Relaxed structures: SnSi2Ge3

One point defect at a time was put into SnSi2Ge3: Sn vacancy; Sn interstitial. The perfect cell has 36 atoms. Its lattice was held, and the atoms relaxed.

SnSi2Ge3 (Cc), relaxed in r2SCAN+rVV10:
{"group": "Cc", "cell": {"a": 6.988, "b": 12.121, "c": 6.979, "beta": 109.27}, "sites": [["Ge", "4a", 0.277, 0.4036, 0.1071], ["Ge", "4a", 0.2829, 0.2377, 0.6319], ["Ge", "4a", 0.3142, 0.0814, 0.1349], ["Si", "4a", 0.4164, 0.2449, 0], ["Si", "4a", 0.4174, 0.083, 0.5006], ["Sn", "4a", 0.417, 0.4145, 0.5004]]}

A neutral Sn vacancy in SnSi2Ge3 (Cc), 36-atom cell, relaxed in r2SCAN:
35
Lattice="-1.1834 -6.0811 -6.6111 -1.1834 6.0811 -6.6111 9.3291 0 -6.5867" pbc="T T T"
Sn 5.249 -1.013 -16.601
Ge 4.005 1.162 -15.822
Ge 7.498 2.892 -15.653
Ge 7.703 -0.978 -15.628
Si 4.081 -3.123 -13.261
Si 0.527 -1.023 -13.189
Si 7.585 -1.004 -13.215
Sn 4.079 1.038 -13.206
Si 7.57 2.998 -13.215
Ge 6.443 5.03 -12.616
Ge 6.374 -2.95 -12.473
Ge 2.852 -1.173 -12.514
Ge -0.568 0.971 -12.388
Ge 2.826 3.182 -12.356
Ge 6.542 0.999 -12.262
Si 6.436 -3.029 -9.992
Si -0.625 1.011 -9.97
Si 2.898 -5.077 -9.892
Sn 2.89 -1.059 -9.919
Si 2.876 3.111 -9.932
Si -0.668 -3.049 -9.809
Si 6.447 1.01 -9.825
Ge 1.667 1.161 -9.244
Ge 5.374 -1.016 -9.07
Ge 5.147 2.901 -9.086
Ge 1.629 -3.188 -9.024
Ge 1.833 5.085 -9.01
Ge 8.597 1.211 -8.679
Si 1.687 -3.108 -6.583
Si 5.307 -1.014 -6.63
Sn 1.744 1.033 -6.618
Ge 0.503 -1.139 -5.832
Ge 4.226 0.975 -5.734
Ge 0.485 3.141 -5.683
Sn 0.5 -0.929 -3.183

A neutral Sn vacancy in SnSi2Ge3 (Cc), 36-atom cell, relaxed in PBEsol:
35
Lattice="-1.181 -6.0724 -6.6014 -1.181 6.0724 -6.6014 9.3158 0 -6.5781" pbc="T T T"
Sn 5.248 -1.014 -16.608
Ge 4.005 1.155 -15.805
Ge 7.694 -0.974 -15.607
Ge 7.488 2.882 -15.63
Si 4.08 -3.12 -13.254
Si 0.521 -1.026 -13.161
Si 7.569 -0.993 -13.197
Sn 4.083 1.038 -13.185
Si 7.561 3.004 -13.196
Ge 6.49 5.102 -12.65
Ge 6.394 -2.989 -12.496
Ge 2.852 -1.172 -12.501
Ge -0.626 0.964 -12.401
Ge 2.825 3.183 -12.346
Ge 6.542 1.008 -12.225
Si 6.435 -3.034 -10.001
Si -0.627 1.008 -9.978
Si 2.892 -5.074 -9.877
Sn 2.887 -1.064 -9.907
Si 2.867 3.11 -9.926
Si -0.681 -3.064 -9.769
Si 6.455 1.005 -9.789
Ge 1.661 1.156 -9.244
Ge 5.373 -1.025 -9.066
Ge 5.138 2.897 -9.087
Ge 1.62 -3.187 -9.007
Ge 1.821 5.075 -8.991
Ge 8.567 1.216 -8.527
Si 1.681 -3.105 -6.567
Si 5.318 -1.013 -6.626
Sn 1.743 1.03 -6.614
Ge 0.498 -1.133 -5.813
Ge 4.224 0.968 -5.732
Ge 0.482 3.126 -5.658
Sn 0.478 -0.906 -3.156

A neutral Sn interstitial in SnSi2Ge3 (Cc), 36-atom cell, relaxed in r2SCAN:
37
Lattice="-1.1834 -6.0811 -6.6111 -1.1834 6.0811 -6.6111 9.3291 0 -6.5867" pbc="T T T"
Sn 5.178 -1.106 -16.46
Ge 3.996 1.146 -15.842
Ge 7.636 -1.037 -15.593
Ge 7.418 2.83 -15.579
Si 1.64 1.066 -14.108
Si 4.102 -3.161 -13.191
Sn 0.457 -1.163 -13.171
Si 7.535 -1.08 -13.202
Sn 4.161 1.027 -13.185
Si 7.457 2.906 -13.179
Sn 7.488 -5.098 -13.131
Ge 2.972 -1.233 -12.448
Ge 6.31 4.845 -12.431
Ge 6.311 -2.928 -12.307
Ge 2.85 3.196 -12.295
Ge 6.579 0.905 -12.24
Ge -0.624 1.064 -12.191
Si 2.849 -5.095 -9.923
Si -0.745 -3.054 -9.874
Si 6.391 -3.002 -9.889
Sn 2.892 -1.07 -9.862
Si 2.926 3.006 -9.906
Si 6.383 0.939 -9.833
Si -0.649 0.97 -9.814
Ge 1.642 1.133 -9.182
Ge 1.805 4.987 -9.217
Ge 1.522 -3.179 -9.093
Ge 8.638 1.076 -9.105
Ge 5.354 -1.052 -8.959
Ge 5.156 2.821 -8.986
Si 1.729 -3.128 -6.568
Si 5.261 -1.034 -6.559
Sn 1.74 0.951 -6.593
Ge 0.467 -1.209 -5.912
Ge 4.217 0.966 -5.731
Ge 0.306 2.913 -5.647
Sn 0.487 -1.127 -3.315

A neutral Sn interstitial in SnSi2Ge3 (Cc), 36-atom cell, relaxed in PBEsol:
37
Lattice="-1.181 -6.0724 -6.6014 -1.181 6.0724 -6.6014 9.3158 0 -6.5781" pbc="T T T"
Sn 5.158 -1.109 -16.426
Ge 3.978 1.151 -15.83
Ge 7.62 -1.023 -15.572
Ge 7.398 2.827 -15.556
Si 1.688 0.982 -14.087
Si 4.096 -3.142 -13.181
Si 7.539 -1.08 -13.183
Sn 4.221 1.041 -13.175
Si 7.451 2.908 -13.159
Sn 7.472 -5.085 -13.1
Sn 0.433 -1.203 -13.128
Ge 2.97 -1.202 -12.453
Ge 6.299 4.835 -12.405
Ge 6.298 -2.906 -12.285
Ge 2.83 3.164 -12.299
Ge 6.623 0.902 -12.197
Ge -0.607 1.051 -12.187
Si 2.834 -5.064 -9.936
Si 6.373 -2.984 -9.877
Sn 2.879 -1.05 -9.861
Si 2.907 3.016 -9.903
Si -0.744 -3.042 -9.84
Si 6.366 0.942 -9.81
Si -0.653 0.979 -9.809
Ge 1.628 1.148 -9.176
Ge 1.804 5.003 -9.192
Ge 1.531 -3.168 -9.078
Ge 8.614 1.087 -9.082
Ge 5.125 2.813 -8.982
Ge 5.336 -1.041 -8.945
Si 1.722 -3.128 -6.581
Sn 1.755 0.931 -6.594
Si 5.244 -1.049 -6.549
Ge 0.479 -1.219 -5.892
Ge 4.224 0.966 -5.731
Ge 0.299 2.854 -5.611
Sn 0.478 -1.112 -3.293

A neutral Sn interstitial in SnSi2Ge3 (Cc), 36-atom cell, relaxed in r2SCAN+rVV10:
37
Lattice="-1.1778 -6.0604 -6.5904 -1.1778 6.0604 -6.5904 9.3048 0 -6.5696" pbc="T T T"
Sn 5.168 -1.1 -16.41
Ge 3.989 1.145 -15.796
Ge 7.62 -1.033 -15.547
Ge 7.4 2.818 -15.532
Si 1.648 1.045 -14.065
Si 4.093 -3.144 -13.156
Si 7.521 -1.077 -13.165
Sn 7.469 -5.081 -13.087
Sn 0.45 -1.169 -13.129
Sn 4.167 1.032 -13.146
Si 7.441 2.896 -13.14
Ge 2.965 -1.219 -12.416
Ge 6.295 4.827 -12.394
Ge 6.295 -2.913 -12.271
Ge 2.843 3.185 -12.264
Ge 6.575 0.9 -12.199
Ge -0.618 1.057 -12.154
Si 2.843 -5.076 -9.898
Si 6.376 -2.988 -9.861
Si 2.919 2.999 -9.879
Si -0.737 -3.044 -9.836
Sn 2.885 -1.063 -9.835
Si 6.369 0.937 -9.802
Si -0.645 0.967 -9.784
Ge 1.639 1.133 -9.154
Ge 1.8 4.972 -9.19
Ge 1.525 -3.167 -9.064
Ge 8.616 1.073 -9.074
Ge 5.141 2.812 -8.963
Ge 5.341 -1.046 -8.934
Si 1.726 -3.122 -6.553
Sn 1.74 0.942 -6.574
Si 5.247 -1.029 -6.542
Ge 0.469 -1.209 -5.893
Ge 4.209 0.967 -5.717
Ge 0.306 2.89 -5.623
Sn 0.482 -1.123 -3.303
